Relaxed structures: Pd2NiGe4

In Pd2NiGe4, a fraction x of the Ge atoms was replaced by Si. Every composition used one cell of 14 atoms with 8 of these sites, and the atoms and the lattice relaxed.

Pd2NiGe4 (C2/m), relaxed in r2SCAN:
{"group": "C2/m", "cell": {"a": 6.672, "b": 3.866, "c": 9.178, "beta": 103.98}, "sites": [["Ge", "4i", 0.1284, 0.5, 0.8861], ["Ge", "4i", 0.196, 0, 0.5849], ["Ni", "2a", 0, 0, 0], ["Pd", "4i", 0.0942, 0, 0.2853]]}

Pd2NiGe4 (C2/m), relaxed in PBEsol:
{"group": "C2/m", "cell": {"a": 6.664, "b": 3.856, "c": 9.095, "beta": 104.08}, "sites": [["Ge", "4i", 0.1278, 0.5, 0.8835], ["Ge", "4i", 0.1966, 0, 0.5878], ["Ni", "2a", 0, 0, 0], ["Pd", "4i", 0.0947, 0, 0.2858]]}

Pd2NiSiGe3 (Cm), relaxed in PBEsol:
{"group": "Cm", "cell": {"a": 17.707, "b": 3.822, "c": 6.576, "beta": 96.98}, "sites": [["Ge", "2a", 0.0587, 0, 0.6859], ["Ge", "2a", 0.207, 0.5, 0.9021], ["Ge", "2a", 0.208, 0, 0.4006], ["Ge", "2a", 0.3, 0, 0.1018], ["Ge", "2a", 0.4393, 0.5, 0.317], ["Ge", "2a", 0.4474, 0, 0.8192], ["Ni", "2a", 0.0007, 0, 0.0137], ["Ni", "2a", 0.4995, 0, 0.4915], ["Pd", "2a", 0.1422, 0, 0.0504], ["Pd", "2a", 0.1423, 0.5, 0.5395], ["Pd", "2a", 0.3549, 0, 0.4777], ["Pd", "2a", 0.3567, 0.5, 0.9247], ["Si", "2a", 0.0566, 0.5, 0.185], ["Si", "2a", 0.2867, 0.5, 0.5909]]}

Pd4Ni2Si5Ge3 (Cm), relaxed in PBEsol:
{"group": "Cm", "cell": {"a": 18.287, "b": 3.693, "c": 6.249, "beta": 95.3}, "sites": [["Ge", "2a", 0.1875, 0, 0.3985], ["Ge", "2a", 0.2283, 0.5, 0.9861], ["Ge", "2a", 0.4401, 0.5, 0.3219], ["Ni", "2a", 0.007, 0.5, 0.4856], ["Ni", "2a", 0.4947, 0.5, 0.9963], ["Pd", "2a", 0.1343, 0, 0.0187], ["Pd", "2a", 0.1439, 0.5, 0.6452], ["Pd", "2a", 0.3567, 0, 0.4827], ["Pd", "2a", 0.3591, 0.5, 0.868], ["Si", "2a", 0.0501, 0, 0.6785], ["Si", "2a", 0.0525, 0.5, 0.1558], ["Si", "2a", 0.2735, 0.5, 0.5541], ["Si", "2a", 0.3197, 0, 0.103], ["Si", "2a", 0.4526, 0, 0.8056]]}

Pd4Ni2Si7Ge (Cm), relaxed in PBEsol:
{"group": "Cm", "cell": {"a": 17.722, "b": 3.721, "c": 6.279, "beta": 95.5}, "sites": [["Ge", "2a", 0.192, 0, 0.3988], ["Ni", "2a", 0.0028, 0.5, 0.4878], ["Ni", "2a", 0.4978, 0.5, 0.0073], ["Pd", "2a", 0.1423, 0, 0.0174], ["Pd", "2a", 0.1425, 0.5, 0.631], ["Pd", "2a", 0.3568, 0, 0.4684], ["Pd", "2a", 0.3588, 0.5, 0.8875], ["Si", "2a", 0.0478, 0, 0.6801], ["Si", "2a", 0.0529, 0.5, 0.1649], ["Si", "2a", 0.2262, 0.5, 0.9509], ["Si", "2a", 0.2775, 0.5, 0.5638], ["Si", "2a", 0.3059, 0, 0.1003], ["Si", "2a", 0.4452, 0.5, 0.3269], ["Si", "2a", 0.4515, 0, 0.8149]]}

Pd2NiSi4 (C2/m), relaxed in r2SCAN:
{"group": "C2/m", "cell": {"a": 6.414, "b": 3.721, "c": 8.938, "beta": 103.85}, "sites": [["Ni", "2a", 0, 0, 0], ["Pd", "4i", 0.0956, 0, 0.2894], ["Si", "4i", 0.131, 0.5, 0.8955], ["Si", "4i", 0.1929, 0, 0.5754]]}

Pd2NiSi4 (C2/m), relaxed in PBEsol:
{"group": "C2/m", "cell": {"a": 6.405, "b": 3.713, "c": 8.862, "beta": 103.96}, "sites": [["Ni", "2a", 0, 0, 0], ["Pd", "4i", 0.0962, 0, 0.2898], ["Si", "4i", 0.1297, 0.5, 0.8911], ["Si", "4i", 0.1938, 0, 0.579]]}
